Computed properties of U2Fe3Sn (P63/mmc)

U2Fe3Sn was derived from U2Fe3Ge (P63/mmc) by replacing Ge by Sn.

Method
PBEsol: plane-wave DFT (our DFT code), gave the structure
MACE-MPA-0: machine-learned potential, relaxed for itself

Computing times, on virtual CPUs of a shared AMD EPYC server
Method | k-points | One run
PBEsol (our DFT code) | 8×8×5 | 88 s on 4 CPUs
r2SCAN (VASP) | 8×8×5 | not given
MACE-MPA-0 | n/a | under 1 s on 1 CPU
One run is the wall time to compute the 12-atom cell from scratch, at fixed geometry with those k-points, plus any analysis of its bands, orbitals and charges, which differs between methods.

A machine-learned potential finds that this structure, once disturbed, distorts and gains at least 63 meV per atom. Several 5f metals to which DFT gives moments, such as δ-Pu and UAl2, really have no magnetic order. Spin-orbit coupling is strong in a 5f shell, and a method leaves it out unless its name or settings say otherwise. PBEsol: Without a Hubbard U, the 5f levels lie too near the Fermi level, and PBEsol's volumes for magnetic 5f compounds are typically 4 to 5% below the measured ones. The spins were started parallel, and another order may lie lower.

Structure
The crystal is hexagonal (P63/mmc). Its primitive cell in extended XYZ format, in Å:
12
Lattice="5.2147 0 0 -2.6074 4.5161 0 0 0 8.0004" pbc="T T T"
Fe 1.201 3.704 6
Fe 1.406 0.812 2
Fe 0 1.624 6
Fe 3.809 0.812 2
Fe 2.607 2.892 2
Fe -1.201 3.704 6
Sn 0 0 4
Sn 0 0 0
U 0 3.011 3.294
U 2.607 1.505 7.294
U 2.607 1.505 4.706
U 0 3.011 0.706

Stability
At 0 K, MACE-MPA-0 finds almost no stiffness against one strain.

Properties
Property | Method and value
Formation energy (eV/atom) | MACE-MPA-0 gives −0.074
Volume per atom (Å³) | MACE-MPA-0 gives 16.58

The hybrid HSE06 in our DFT code has no result, as its electronic state failed the program's own checks.